Relaxed structures: InGa3Se4

In InGa3Se4, every Se atom was replaced by S or Te. Each began in the structure of InGa3Se4, and the atoms and the lattice relaxed within its symmetry.

InGa3Se4 (P3m1), relaxed in PBE+D3(BJ) (GPAW):
{"group": "P3m1", "cell": {"a": 3.836, "c": 16.1}, "sites": [["Ga", "1a", 0, 0, 0.9137], ["Ga", "1c", "2/3", "1/3", 0.4253], ["Ga", "1c", "2/3", "1/3", 0.5777], ["In", "1a", 0, 0, 0.076], ["Se", "1b", "1/3", "2/3", 0.3536], ["Se", "1b", "1/3", "2/3", 0.6497], ["Se", "1c", "2/3", "1/3", 0.1624], ["Se", "1c", "2/3", "1/3", 0.8415]]}

InGa3S4 (P3m1), relaxed in PBE+D3(BJ) (GPAW):
{"group": "P3m1", "cell": {"a": 3.668, "c": 15.599}, "sites": [["Ga", "1a", 0, 0, 0.9108], ["Ga", "1c", "2/3", "1/3", 0.4228], ["Ga", "1c", "2/3", "1/3", 0.5803], ["In", "1a", 0, 0, 0.0785], ["S", "1b", "1/3", "2/3", 0.3544], ["S", "1b", "1/3", "2/3", 0.649], ["S", "1c", "2/3", "1/3", 0.1622], ["S", "1c", "2/3", "1/3", 0.842]]}

InGa3Te4 (P3m1), relaxed in PBE+D3(BJ) (GPAW):
{"group": "P3m1", "cell": {"a": 4.132, "c": 16.791}, "sites": [["Ga", "1a", 0, 0, 0.9173], ["Ga", "1c", "2/3", "1/3", 0.4287], ["Ga", "1c", "2/3", "1/3", 0.5746], ["In", "1a", 0, 0, 0.0726], ["Te", "1b", "1/3", "2/3", 0.3539], ["Te", "1b", "1/3", "2/3", 0.6494], ["Te", "1c", "2/3", "1/3", 0.1613], ["Te", "1c", "2/3", "1/3", 0.8422]]}

InGa3Te4 (P3m1), held on the lattice of InGa3Se4, relaxed in PBE+D3(BJ) (GPAW):
{"group": "P3m1", "cell": {"a": 3.836, "c": 16.1}, "sites": [["Ga", "1a", 0, 0, 0.916], ["Ga", "1c", "2/3", "1/3", 0.4281], ["Ga", "1c", "2/3", "1/3", 0.5753], ["In", "1a", 0, 0, 0.0724], ["Te", "1b", "1/3", "2/3", 0.3441], ["Te", "1b", "1/3", "2/3", 0.6595], ["Te", "1c", "2/3", "1/3", 0.1721], ["Te", "1c", "2/3", "1/3", 0.8325]]}
